Relaxed structures: Ge8S3Se4Te

One point defect at a time was put into Ge8S3Se4Te: S vacancy (site 1 of 3); Ge vacancy (site 2 of 8). The perfect cell has 48 atoms. Its lattice was held, and the atoms relaxed.

Ge8S3Se4Te (Cm), relaxed in PBEsol:
{"group": "Cm", "cell": {"a": 6.745, "b": 3.894, "c": 26.223, "beta": 94.92}, "sites": [["Ge", "2a", 0.0002, 0, 0.0035], ["Ge", "2a", 0.1241, 0, 0.3741], ["Ge", "2a", 0.1248, 0.5, 0.8764], ["Ge", "2a", 0.244, 0, 0.7342], ["Ge", "2a", 0.248, 0.5, 0.2467], ["Ge", "2a", 0.3718, 0, 0.1197], ["Ge", "2a", 0.3724, 0.5, 0.6182], ["Ge", "2a", 0.4963, 0, 0.491], ["S", "2a", 0.0628, 0.5, 0.686], ["S", "2a", 0.1912, 0.5, 0.0711], ["S", "2a", 0.3152, 0.5, 0.4423], ["Se", "2a", 0.0648, 0, 0.192], ["Se", "2a", 0.1888, 0, 0.5636], ["Se", "2a", 0.3169, 0, 0.9489], ["Se", "2a", 0.4408, 0, 0.3194], ["Te", "2a", 0.438, 0.5, 0.813]]}

A neutral S vacancy (site 1 of 3) in Ge8S3Se4Te (Cm), 48-atom cell, relaxed in PBEsol:
47
Lattice="0 6.7446 0 5.841 -3.3723 0 -1.947 -1.1241 -26.1265" pbc="T T T"
Ge 1.99 -1.099 -25.922
Ge 3.893 2.198 -25.923
Ge -0.044 2.272 -25.923
S 0.002 0.013 -24.206
S 1.959 3.368 -24.206
Ge 3.895 -2.188 -23.092
Ge 2 1.095 -23.092
Ge -0.003 4.495 -23.054
Se 1.917 -1.141 -21.191
Se 0.024 2.236 -21.188
Se 3.895 2.275 -21.188
Ge 3.907 0.008 -19.784
Ge -0.002 0.004 -19.717
Ge 1.95 3.369 -19.717
Se 3.894 -2.256 -17.84
Se 1.94 1.128 -17.84
Se 0.001 4.497 -17.841
Ge 1.94 -1.128 -16.386
Ge 0.01 2.243 -16.402
Ge 3.894 2.26 -16.402
S 0.008 -0.009 -14.61
S 3.882 -0.007 -14.608
S 1.943 3.383 -14.61
Ge 3.887 -2.243 -13.324
Ge 1.948 1.116 -13.324
Ge -0.002 4.495 -13.326
Se 1.944 -1.126 -11.418
Se -0.001 2.244 -11.409
Se 3.89 2.249 -11.409
Ge -0.005 -0.004 -9.978
Ge 3.892 -0.001 -9.971
Ge 1.941 3.37 -9.978
S 3.89 -2.242 -8.191
S 1.95 1.118 -8.191
S -0.005 4.493 -8.182
Ge 1.953 -1.121 -6.914
Ge -0.011 2.242 -6.923
Ge 3.883 2.242 -6.923
Te -0.002 -0.012 -4.831
Te 3.903 0.005 -4.842
Te 1.936 3.377 -4.831
Ge 3.888 -2.249 -3.205
Ge 1.944 1.119 -3.205
Ge 0.002 4.498 -3.101
Se 1.957 -1.118 -1.26
Se 0.003 2.232 -1.243
Se 3.882 2.258 -1.243

A neutral Ge vacancy (site 2 of 8) in Ge8S3Se4Te (Cm), 48-atom cell, relaxed in PBEsol:
47
Lattice="0 6.7446 0 5.841 -3.3723 0 -1.947 -1.1241 -26.1265" pbc="T T T"
Ge 1.895 -1.082 -25.929
Ge 3.905 2.182 -25.929
Ge 0.044 2.273 -25.931
S 0.177 -0.108 -24.368
S 3.888 0.207 -24.368
S 1.755 3.262 -24.372
Ge 1.943 1.133 -23.024
Ge 0.006 4.489 -23.024
Se 1.929 -1.122 -21.147
Se 3.887 2.231 -21.147
Se 0.01 2.254 -21.143
Ge 0.025 -0.016 -19.75
Ge 3.892 0.03 -19.75
Ge 1.921 3.357 -19.74
Se 3.893 -2.249 -17.76
Se 1.942 1.119 -17.8
Se -0.007 4.494 -17.8
Ge 1.957 -1.134 -16.372
Ge -0.003 2.246 -16.369
Ge 3.891 2.262 -16.372
S -0.01 -0.002 -14.566
S 3.887 -0.008 -14.566
S 1.958 3.379 -14.573
Ge 3.901 -2.244 -13.29
Ge 1.956 1.131 -13.289
Ge 0.01 4.501 -13.289
Se 1.944 -1.123 -11.394
Se 0.001 2.249 -11.399
Se 3.894 2.245 -11.394
Ge 0.006 0.015 -9.947
Ge 3.91 -0.002 -9.947
Ge 1.954 3.376 -9.947
S 3.902 -2.244 -8.213
S 1.936 1.123 -8.204
S -0.006 4.488 -8.204
Ge 1.961 -1.115 -6.918
Ge 0.006 2.252 -6.851
Ge 3.909 2.256 -6.918
Te -0.004 -0.012 -4.878
Te 3.882 0.002 -4.878
Te 1.95 3.374 -4.868
Ge 3.951 -2.215 -3.146
Ge 1.889 1.158 -3.144
Ge 0 4.429 -3.144
Se -0.001 2.247 -1.508
Se 1.943 -1.131 -1.325
Se 3.886 2.248 -1.325
